Relaxed structures: MgSO4

In MgSO4, every Mg atom was replaced by Ca, Cd or Hg. Each began in the structure of MgSO4, and the atoms and the lattice relaxed within its symmetry.

MgSO4 (Pmn21), relaxed in HSE06:
{"group": "Pmn2_1", "cell": {"a": 5.924, "b": 4.723, "c": 4.645}, "sites": [["Mg", "2a", 0, 0.9247, 0.9976], ["O", "2a", 0, 0.3023, 0.2594], ["O", "2a", 0, 0.6212, 0.6678], ["O", "4b", 0.1979, 0.1753, 0.6949], ["S", "2a", 0, 0.3297, 0.5713]]}

MgSO4 (Pmn21), relaxed in PBEsol:
{"group": "Pmn2_1", "cell": {"a": 5.927, "b": 4.711, "c": 4.636}, "sites": [["Mg", "2a", 0, 0.9251, 0.9991], ["O", "2a", 0, 0.3042, 0.2553], ["O", "2a", 0, 0.6279, 0.6656], ["O", "4b", 0.1993, 0.1762, 0.6976], ["S", "2a", 0, 0.3321, 0.5708]]}

CaSO4 (Pmn21), relaxed in HSE06:
{"group": "Pmn2_1", "cell": {"a": 6.808, "b": 4.849, "c": 4.832}, "sites": [["Ca", "2a", 0, 0.8743, 0.0393], ["O", "2a", 0, 0.3035, 0.2648], ["O", "2a", 0, 0.6214, 0.6389], ["O", "4b", 0.1734, 0.1877, 0.6875], ["S", "2a", 0, 0.3286, 0.5679]]}

CdSO4 (Pmn21), relaxed in HSE06:
{"group": "Pmn2_1", "cell": {"a": 6.518, "b": 4.807, "c": 4.833}, "sites": [["Cd", "2a", 0, 0.8755, 0.0296], ["O", "2a", 0, 0.296, 0.2663], ["O", "2a", 0, 0.6253, 0.6351], ["O", "4b", 0.1807, 0.1882, 0.6934], ["S", "2a", 0, 0.3289, 0.568]]}

HgSO4 (Pmn21), relaxed in HSE06:
{"group": "Pmn2_1", "cell": {"a": 6.555, "b": 4.885, "c": 4.932}, "sites": [["Hg", "2a", 0, 0.8252, 0.0502], ["O", "2a", 0, 0.2876, 0.2678], ["O", "2a", 0, 0.6125, 0.6279], ["O", "4b", 0.1787, 0.1802, 0.6886], ["S", "2a", 0, 0.3194, 0.5628]]}

CdSO4 (Pmn21), held on the lattice of MgSO4, relaxed in HSE06:
{"group": "Pmn2_1", "cell": {"a": 5.924, "b": 4.723, "c": 4.645}, "sites": [["Cd", "2a", 0, 0.9151, 0.0205], ["O", "2a", 0, 0.3198, 0.2596], ["O", "2a", 0, 0.6741, 0.6202], ["O", "4b", 0.1944, 0.2346, 0.709], ["S", "2a", 0, 0.3717, 0.5675]]}

CdSO4 (Pmn21), held on the lattice of MgSO4, relaxed in PBEsol:
{"group": "Pmn2_1", "cell": {"a": 5.927, "b": 4.711, "c": 4.636}, "sites": [["Cd", "2a", 0, 0.9126, 0.0208], ["O", "2a", 0, 0.3201, 0.2552], ["O", "2a", 0, 0.6795, 0.6171], ["O", "4b", 0.1958, 0.2345, 0.713], ["S", "2a", 0, 0.3724, 0.5669]]}

CdSO4 (Pmn21), held on the lattice of MgSO4, relaxed in r2SCAN:
{"group": "Pmn2_1", "cell": {"a": 5.906, "b": 4.701, "c": 4.624}, "sites": [["Cd", "2a", 0, 0.917, 0.0226], ["O", "2a", 0, 0.3237, 0.2565], ["O", "2a", 0, 0.6828, 0.6173], ["O", "4b", 0.1953, 0.2396, 0.7113], ["S", "2a", 0, 0.3769, 0.5669]]}
